Relaxed structures: HfTiO4

Shear strain was applied to HfTiO4 between [001] and [100]. The strain is the decrease of the right angle between them, in hundredths of a radian. Indices refer to the conventional cell of the ordered crystal (Pmmm). On the tetragonal axes of the simpler crystal in which Ti and Hf aren't told apart, [001] is of the type <110> and [100] is of the type <001>. Only the atoms relaxed in the strained cells.

HfTiO4 (Pmmm), +2.25% shear strain between [001] and [100], relaxed in r2SCAN (VASP):
{"group": "P2/m", "cell": {"a": 3.099, "b": 6.649, "c": 6.685, "beta": 91.29}, "sites": [["Hf", "1b", 0, 0.5, 0], ["Hf", "1h", 0.5, 0.5, 0.5], ["O", "2i", 0, 0.1865, 0], ["O", "2k", 0, 0.2954, 0.5], ["O", "2m", 0.4984, 0, 0.3057], ["O", "2n", 0.4928, 0.5, 0.8036], ["Ti", "1c", 0, 0, 0.5], ["Ti", "1d", 0.5, 0, 0]]}

HfTiO4 (Pmmm), +2.25% shear strain between [001] and [100], relaxed in PBEsol (VASP):
{"group": "P2/m", "cell": {"a": 3.087, "b": 6.638, "c": 6.678, "beta": 91.29}, "sites": [["Hf", "1b", 0, 0.5, 0], ["Hf", "1h", 0.5, 0.5, 0.5], ["O", "2i", 0, 0.1863, 0], ["O", "2k", 0, 0.295, 0.5], ["O", "2m", 0.4982, 0, 0.3057], ["O", "2n", 0.4925, 0.5, 0.8034], ["Ti", "1c", 0, 0, 0.5], ["Ti", "1d", 0.5, 0, 0]]}

HfTiO4 (Pmmm), +4.5% shear strain between [001] and [100], relaxed in r2SCAN (VASP):
{"group": "P2/m", "cell": {"a": 3.099, "b": 6.649, "c": 6.687, "beta": 92.58}, "sites": [["Hf", "1b", 0, 0.5, 0], ["Hf", "1h", 0.5, 0.5, 0.5], ["O", "2i", 0, 0.1866, 0], ["O", "2k", 0, 0.2953, 0.5], ["O", "2m", 0.4968, 0, 0.3055], ["O", "2n", 0.4856, 0.5, 0.8034], ["Ti", "1c", 0, 0, 0.5], ["Ti", "1d", 0.5, 0, 0]]}

HfTiO4 (Pmmm), +4.5% shear strain between [001] and [100], relaxed in PBEsol (VASP):
{"group": "P2/m", "cell": {"a": 3.087, "b": 6.638, "c": 6.679, "beta": 92.58}, "sites": [["Hf", "1b", 0, 0.5, 0], ["Hf", "1h", 0.5, 0.5, 0.5], ["O", "2i", 0, 0.1864, 0], ["O", "2k", 0, 0.2949, 0.5], ["O", "2m", 0.4964, 0, 0.3055], ["O", "2n", 0.4851, 0.5, 0.8032], ["Ti", "1c", 0, 0, 0.5], ["Ti", "1d", 0.5, 0, 0]]}

HfTiO4 (Pmmm), +6.75% shear strain between [001] and [100], relaxed in r2SCAN (VASP):
{"group": "P2/m", "cell": {"a": 3.1, "b": 6.649, "c": 6.689, "beta": 93.87}, "sites": [["Hf", "1b", 0, 0.5, 0], ["Hf", "1h", 0.5, 0.5, 0.5], ["O", "2i", 0, 0.1867, 0], ["O", "2k", 0, 0.2952, 0.5], ["O", "2m", 0.4951, 0, 0.3052], ["O", "2n", 0.4785, 0.5, 0.8032], ["Ti", "1c", 0, 0, 0.5], ["Ti", "1d", 0.5, 0, 0]]}

HfTiO4 (Pmmm), +6.75% shear strain between [001] and [100], relaxed in PBEsol (VASP):
{"group": "P2/m", "cell": {"a": 3.088, "b": 6.638, "c": 6.681, "beta": 93.87}, "sites": [["Hf", "1b", 0, 0.5, 0], ["Hf", "1h", 0.5, 0.5, 0.5], ["O", "2i", 0, 0.1865, 0], ["O", "2k", 0, 0.2948, 0.5], ["O", "2m", 0.4945, 0, 0.3051], ["O", "2n", 0.4775, 0.5, 0.803], ["Ti", "1c", 0, 0, 0.5], ["Ti", "1d", 0.5, 0, 0]]}
